Monoclinic AgSeF5 from first principles

The starting structure is a calculated one from the Alexandria database (agm005753649).

Structure relaxed by PBEsol in our DFT code. Relaxed separately: the machine-learned potential PET-MAD-S 1.6 and r2SCAN (our DFT code).

Computing times, on virtual CPUs of a shared AMD EPYC server
Method | k-points | One run
PBEsol (our DFT code) | 5×5×3 | 68 s on 1 CPU
MVS (VASP) | 5×5×3 | not given
r2SCAN (our DFT code) | 5×5×3 | 47 s on 1 CPU
r2SCAN (GPAW) | 5×5×3 | not given
DSH (our DFT code) | 3×3×2 | 2.6 min on 1 CPU
HSE06 (our DFT code) | 3×3×2 | 2.1 min on 1 CPU
PET-MAD-S 1.6 | n/a | under 1 s on 1 CPU
One run is the wall time to compute the 14-atom cell from scratch, at fixed geometry with those k-points, plus any analysis of its bands, orbitals and charges, which differs between methods. One run of DSH (our DFT code) leaves out the run for its permittivity. Semilocal runs correct the energies, forces and stresses of HSE06 (our DFT code) for a coarse k-mesh, and a single run's time leaves them out.

The crystal is monoclinic, Cc (No. 9), with a = 8.284 Å, b = 6.608 Å, c = 8.604 Å, β = 108.8°. Its sites are F 4a (0.076, 0.613, 0.060), 4a (0.075, 0.290, 0.204), 4a (0.230, 0.614, 0.352), 4a (0.300, 0.005, 0.562), 4a (0.458, 0.339, 0.222); Se 4a (0.007, 0.552, 0.225); Ag 4a (0.498, 0.471, 0.494). Ag has 6 F at 2.36 to 2.84 Å; Se has 5 F at 1.74 to 1.94 Å.

Formation energy (eV/atom): PBEsol gives −1.493, PET-MAD-S 1.6 gives −1.622, r2SCAN gives −1.614
Bulk modulus (GPa): PBEsol gives 8, PET-MAD-S 1.6 gives 25, r2SCAN gives 17
Mean electronic permittivity: PBEsol gives 2.72, r2SCAN gives 2.64
Shear modulus (GPa): PBEsol gives 4, PET-MAD-S 1.6 gives 9, r2SCAN gives 6

At 0 K, PBEsol finds a vibration that is very soft or unstable, though the hybrid HSE06 in our DFT code finds no imaginary vibration at the zone centre.